Relaxed structures: Mg2SnGeO6

Biaxial strain was applied to Mg2SnGeO6 in the (100) plane. Positive strain is tensile. Indices refer to the conventional cell of the ordered crystal (Cm). The atoms and the rest of the lattice relaxed, so that the only stress is the imposed one.

Mg2SnGeO6 (Cm), relaxed in PBEsol (VASP):
{"group": "Cm", "cell": {"a": 12.8, "b": 3.149, "c": 5.994, "beta": 101.76}, "sites": [["Ge", "2a", 0.0957, 0, 0.8065], ["Mg", "2a", 0.1436, 0.5, 0.3038], ["Mg", "2a", 0.4148, 0.5, 0.2068], ["O", "2a", 0.0168, 0.5, 0.7593], ["O", "2a", 0.1615, 0, 0.0862], ["O", "2a", 0.1698, 0, 0.5883], ["O", "2a", 0.3161, 0.5, 0.4291], ["O", "2a", 0.35, 0.5, 0.8785], ["O", "2a", 0.4927, 0, 0.2798], ["Sn", "2a", 0.3389, 0, 0.6616]]}

Mg2SnGeO6 (Cm), -1.6% biaxial strain in the (100) plane, relaxed in PBEsol (VASP):
{"group": "Cm", "cell": {"a": 12.983, "b": 3.098, "c": 5.898, "beta": 101.02}, "sites": [["Ge", "2a", 0.0939, 0, 0.8033], ["Mg", "2a", 0.1447, 0.5, 0.3032], ["Mg", "2a", 0.4179, 0.5, 0.2094], ["O", "2a", 0.0145, 0.5, 0.7596], ["O", "2a", 0.1616, 0, 0.0827], ["O", "2a", 0.1702, 0, 0.5855], ["O", "2a", 0.3165, 0.5, 0.4264], ["O", "2a", 0.3477, 0.5, 0.8841], ["O", "2a", 0.4962, 0, 0.2828], ["Sn", "2a", 0.3369, 0, 0.6629]]}

Mg2SnGeO6 (Cm), -0.8% biaxial strain in the (100) plane, relaxed in PBEsol (VASP):
{"group": "Cm", "cell": {"a": 12.895, "b": 3.123, "c": 5.946, "beta": 101.38}, "sites": [["Ge", "2a", 0.0947, 0, 0.8048], ["Mg", "2a", 0.1442, 0.5, 0.3034], ["Mg", "2a", 0.4166, 0.5, 0.2083], ["O", "2a", 0.0156, 0.5, 0.7593], ["O", "2a", 0.1614, 0, 0.0844], ["O", "2a", 0.17, 0, 0.5869], ["O", "2a", 0.3164, 0.5, 0.428], ["O", "2a", 0.3487, 0.5, 0.8814], ["O", "2a", 0.4946, 0, 0.2812], ["Sn", "2a", 0.3378, 0, 0.6624]]}

Mg2SnGeO6 (Cm), +0.8% biaxial strain in the (100) plane, relaxed in PBEsol (VASP):
{"group": "Cm", "cell": {"a": 12.715, "b": 3.174, "c": 6.042, "beta": 102.18}, "sites": [["Ge", "2a", 0.0964, 0, 0.8076], ["Mg", "2a", 0.1433, 0.5, 0.3032], ["Mg", "2a", 0.4135, 0.5, 0.2061], ["O", "2a", 0.0178, 0.5, 0.7588], ["O", "2a", 0.1616, 0, 0.0872], ["O", "2a", 0.1695, 0, 0.5896], ["O", "2a", 0.3161, 0.5, 0.431], ["O", "2a", 0.3511, 0.5, 0.8767], ["O", "2a", 0.4913, 0, 0.2776], ["Sn", "2a", 0.3395, 0, 0.662]]}

Mg2SnGeO6 (Cm), +1.6% biaxial strain in the (100) plane, relaxed in PBEsol (VASP):
{"group": "Cm", "cell": {"a": 12.633, "b": 3.199, "c": 6.09, "beta": 102.55}, "sites": [["Ge", "2a", 0.097, 0, 0.8089], ["Mg", "2a", 0.1429, 0.5, 0.3025], ["Mg", "2a", 0.4122, 0.5, 0.2053], ["O", "2a", 0.0188, 0.5, 0.7587], ["O", "2a", 0.1617, 0, 0.0881], ["O", "2a", 0.1691, 0, 0.5911], ["O", "2a", 0.3161, 0.5, 0.4328], ["O", "2a", 0.3523, 0.5, 0.875], ["O", "2a", 0.4898, 0, 0.2753], ["Sn", "2a", 0.3401, 0, 0.6622]]}

Mg2SnGeO6 (Cm), +1.6% biaxial strain in the (100) plane, other dimensions held, relaxed in PBEsol (VASP):
{"group": "Cm", "cell": {"a": 12.808, "b": 3.199, "c": 6.09, "beta": 101.95}, "sites": [["Ge", "2a", 0.0959, 0, 0.808], ["Mg", "2a", 0.1426, 0.5, 0.3024], ["Mg", "2a", 0.4141, 0.5, 0.206], ["O", "2a", 0.0183, 0.5, 0.758], ["O", "2a", 0.1593, 0, 0.0865], ["O", "2a", 0.1702, 0, 0.5931], ["O", "2a", 0.316, 0.5, 0.432], ["O", "2a", 0.3532, 0.5, 0.8755], ["O", "2a", 0.4909, 0, 0.2767], ["Sn", "2a", 0.3395, 0, 0.6619]]}
